Relaxed structures: MgPtPd4

Films of MgPtPd4 with (100) faces were cut to different thicknesses. Each has the bulk's composition, and bare surfaces. Indices refer to the conventional cell of the ordered crystal (Cmmm). On the tetragonal axes of the simpler crystal in which Mg and Pt aren't told apart, (100) is of the type {110}. The in-plane lattice was held at the bulk's, and all atoms relaxed.

The (100) surface of MgPtPd4 (Cmmm), 3.9 Å film, relaxed in r2SCAN:
12
Lattice="3.9363 0 0 0 11.7087 0 0 0 14.9502" pbc="T T F"
Mg 0 5.854 6.207
Pd 1.968 3.715 6.358
Pd 1.968 7.994 6.358
Pd 0 1.789 6.715
Pd 0 9.92 6.715
Pt 1.968 0 6.948
Pt 1.968 5.854 8.002
Pd 0 4.066 8.235
Pd 0 7.643 8.235
Pd 1.968 2.14 8.592
Pd 1.968 9.569 8.592
Mg 0 0 8.743

The (100) surface of MgPtPd4 (Cmmm), 3.9 Å film, relaxed in PBEsol:
12
Lattice="3.9049 0 0 0 11.6256 0 0 0 14.9502" pbc="T T F"
Mg 0 5.813 6.147
Pd 1.952 3.673 6.364
Pd 1.952 7.952 6.364
Pd 0 1.77 6.743
Pd 0 9.855 6.743
Pt 1.952 0 6.973
Pt 1.952 5.813 7.977
Pd 0 4.043 8.208
Pd 0 7.583 8.208
Pd 1.952 2.14 8.586
Pd 1.952 9.486 8.586
Mg 0 0 8.804

The (100) surface of MgPtPd4 (Cmmm), 5.9 Å film, relaxed in r2SCAN:
18
Lattice="3.9363 0 0 0 11.7087 0 0 0 16.9005" pbc="T T F"
Pd 0 1.869 6.497
Mg 0 5.854 6.537
Pd 0 9.84 6.497
Pt 1.968 0 6.558
Pd 1.968 3.884 6.551
Pd 1.968 7.825 6.551
Mg 0 0 8.45
Pd 1.968 1.915 8.45
Pd 0 3.89 8.45
Pt 1.968 5.854 8.45
Pd 0 7.818 8.45
Pd 1.968 9.794 8.45
Pt 1.968 0 10.342
Pd 1.968 3.884 10.35
Pd 1.968 7.825 10.35
Pd 0 1.869 10.403
Mg 0 5.854 10.363
Pd 0 9.84 10.403

The (100) surface of MgPtPd4 (Cmmm), 5.9 Å film, relaxed in PBEsol:
18
Lattice="3.9049 0 0 0 11.6256 0 0 0 16.9005" pbc="T T F"
Pd 0 1.867 6.513
Mg 0 5.813 6.505
Pd 0 9.759 6.513
Pt 1.952 0 6.559
Pd 1.952 3.836 6.578
Pd 1.952 7.79 6.578
Mg 0 0 8.45
Pd 1.952 1.893 8.45
Pd 0 3.866 8.45
Pt 1.952 5.813 8.45
Pd 0 7.759 8.45
Pd 1.952 9.733 8.45
Pt 1.952 0 10.341
Pd 1.952 3.836 10.323
Pd 1.952 7.79 10.323
Pd 0 1.867 10.388
Mg 0 5.813 10.395
Pd 0 9.759 10.388

The (100) surface of MgPtPd4 (Cmmm), 7.8 Å film, relaxed in r2SCAN:
24
Lattice="3.9363 0 0 0 11.7087 0 0 0 18.8507" pbc="T T F"
Pd 0 1.818 6.543
Pd 1.968 3.786 6.503
Mg 0 5.854 6.484
Pd 1.968 7.923 6.503
Pd 0 9.891 6.543
Pt 1.968 0 6.639
Pt 1.968 5.854 8.319
Pd 0 3.896 8.383
Pd 0 7.813 8.383
Pd 1.968 1.915 8.53
Pd 1.968 9.794 8.53
Mg 0 0 8.553
Pd 1.968 3.939 10.321
Mg 0 5.854 10.298
Pd 1.968 7.769 10.321
Pt 1.968 0 10.532
Pd 0 1.959 10.468
Pd 0 9.75 10.468
Pt 1.968 5.854 12.212
Pd 1.968 2.069 12.348
Pd 0 4.036 12.308
Pd 0 7.672 12.308
Pd 1.968 9.64 12.348
Mg 0 0 12.367

The (100) surface of MgPtPd4 (Cmmm), 7.8 Å film, relaxed in PBEsol:
24
Lattice="3.9049 0 0 0 11.6256 0 0 0 18.8507" pbc="T T F"
Pd 1.952 3.741 6.528
Mg 0 5.813 6.454
Pd 1.952 7.885 6.528
Pt 1.952 0 6.648
Pd 0 1.808 6.57
Pd 0 9.817 6.57
Pt 1.952 5.813 8.315
Pd 0 3.866 8.39
Pd 0 7.759 8.39
Pd 1.952 1.9 8.535
Pd 1.952 9.725 8.535
Mg 0 0 8.565
Pd 1.952 3.913 10.316
Mg 0 5.813 10.285
Pd 1.952 7.713 10.316
Pt 1.952 0 10.536
Pd 0 1.947 10.461
Pd 0 9.679 10.461
Pt 1.952 5.813 12.203
Pd 1.952 2.072 12.323
Pd 0 4.005 12.281
Pd 0 7.621 12.281
Pd 1.952 9.554 12.323
Mg 0 0 12.397
